Relaxed structures: Na4RuPtSb4

One point defect at a time was put into Na4RuPtSb4: Pt-on-Na antisite (15-fold site); Sb vacancy. The perfect cell has 30 atoms. Its lattice was held, and the atoms relaxed.

Na4RuPtSb4 (P-1), relaxed in PBE (VASP):
{"group": "P-1", "cell": {"a": 5.772, "b": 6.331, "c": 7.781, "alpha": 65.99, "beta": 86.55, "gamma": 90.0}, "sites": [["Na", "2i", 0.2679, 0.5873, 0.825], ["Na", "2i", 0.2905, 0.1895, 0.6207], ["Pt", "1d", 0.5, 0, 0], ["Ru", "1a", 0, 0, 0], ["Sb", "2i", 0.2218, 0.6335, 0.2252], ["Sb", "2i", 0.2219, 0.1413, 0.2252]]}

A neutral Pt-on-Na antisite (15-fold site) in Na4RuPtSb4 (P-1), 30-atom cell, relaxed in PBE (VASP):
30
Lattice="0.197 -6.3311 -5.7684 -6.9072 3.1655 -5.5428 7.3013 3.1655 -5.994" pbc="T T T"
Pt 0.493 0.226 -14.532
Na -2.261 -0.036 -13.133
Sb 1.881 -1.565 -13.043
Sb 2.102 1.584 -12.841
Ru 0.405 -0.037 -11.552
Ru 0.387 6.24 -11.589
Sb 5.68 -1.662 -10.576
Sb -1.448 1.643 -10.405
Sb -1.247 -1.507 -10.2
Sb -1.303 4.719 -10.179
Na 1.742 -2.866 -10.117
Na 1.373 3.084 -10.074
Na 3.049 0.204 -9.998
Na -3.979 -3.286 -9.689
Na -5.455 -0.187 -9.742
Pt 0.21 0.294 -8.737
Na 6.239 0.074 -7.644
Na 4.668 3.223 -7.588
Na -2.378 -0.266 -7.448
Sb 1.771 -4.936 -7.302
Sb 1.838 1.768 -7.158
Na -1.196 2.939 -7.185
Sb 1.131 -1.465 -7.017
Sb -5.083 1.427 -6.753
Pt -0.397 -3.595 -6.565
Ru 0.138 0.57 -5.64
Sb -1.347 -1.57 -4.839
Na 2.784 0.018 -4.359
Sb -1.055 1.821 -3.597
Pt 0.224 -0.528 -2.958

A neutral Sb vacancy in Na4RuPtSb4 (P-1), 30-atom cell, relaxed in PBE (VASP):
29
Lattice="0.197 -6.3311 -5.7684 -6.9072 3.1655 -5.5428 7.3013 3.1655 -5.994" pbc="T T T"
Pt 0.471 -0.036 -14.448
Na -2.245 -0.124 -13.137
Sb 2.072 -1.598 -12.885
Sb 1.971 1.562 -12.87
Ru 0.339 -0.081 -11.544
Sb 5.813 -1.553 -10.43
Sb -1.335 1.594 -10.358
Sb -1.3 4.707 -10.256
Na 1.689 -3.224 -10.108
Sb -1.184 -1.641 -10.132
Na 2.932 0.047 -9.969
Na 1.5 3.138 -9.994
Na -5.542 -0.013 -9.83
Na -4.049 -3.169 -9.689
Pt 0.082 0.198 -8.544
Na 6.159 0.152 -7.568
Na 4.67 3.281 -7.561
Na -2.581 -0.071 -7.337
Na -0.908 3.034 -7.266
Na -0.531 -2.787 -7.232
Sb 1.846 -4.78 -7.137
Sb 1.959 1.369 -7.085
Sb -5.185 1.599 -6.801
Ru 0.062 0.105 -5.843
Ru 0.181 -6.252 -5.737
Sb -1.492 -1.589 -4.49
Sb -1.359 1.614 -4.287
Na 2.798 -0.039 -4.183
Pt 0.106 -0.155 -2.865
